Relaxed structures: TaP2

One point defect at a time was put into TaP2: P vacancy; Ta-on-P antisite; B interstitial. The perfect cell has 27 atoms. Its lattice was held, and the atoms relaxed.

A neutral P vacancy in TaP2 (I4/mmm), 27-atom cell, relaxed in PBE (GPAW):
{"group": "I4mm", "cell": {"a": 9.833, "c": 8.065}, "sites": [["P", "2a", 0, 0, 0.9538], ["P", "8c", 0.1604, 0.1604, 0.5024], ["P", "8c", 0.1668, 0.1668, 0.1677], ["P", "8d", 0, 0.3273, 0.6707], ["P", "8d", 0, 0.3353, 0], ["Ta", "2a", 0, 0, 0.3195], ["Ta", "8c", 0.1764, 0.1764, 0.8416], ["Ta", "8d", 0, 0.3352, 0.3327]]}

A neutral Ta-on-P antisite in TaP2 (I4/mmm), 27-atom cell, relaxed in PBE (GPAW):
{"group": "I4mm", "cell": {"a": 9.833, "c": 8.065}, "sites": [["P", "2a", 0, 0, 0.9648], ["P", "8c", 0.1609, 0.1609, 0.5013], ["P", "8c", 0.1682, 0.1682, 0.1685], ["P", "8d", 0, 0.3306, 0.6704], ["P", "8d", 0, 0.3353, 0.9998], ["Ta", "2a", 0, 0, 0.3116], ["Ta", "2a", 0, 0, 0.6542], ["Ta", "8c", 0.1763, 0.1763, 0.843], ["Ta", "8d", 0, 0.334, 0.3343]]}

A neutral B interstitial in TaP2 (I4/mmm), 27-atom cell, relaxed in PBE (GPAW):
{"group": "I-4m2", "cell": {"a": 9.833, "c": 8.065}, "sites": [["B", "2b", 0, 0, 0.5], ["P", "4f", 0, 0.5, 0.0824], ["P", "8i", 0, 0.1644, 0.0837], ["P", "8i", 0, 0.1877, 0.4176], ["P", "16j", 0.1659, 0.3325, 0.9149], ["Ta", "2d", 0, 0.5, 0.75], ["Ta", "8h", 0.1669, 0.3331, 0.25], ["Ta", "8i", 0, 0.1702, 0.7517]]}
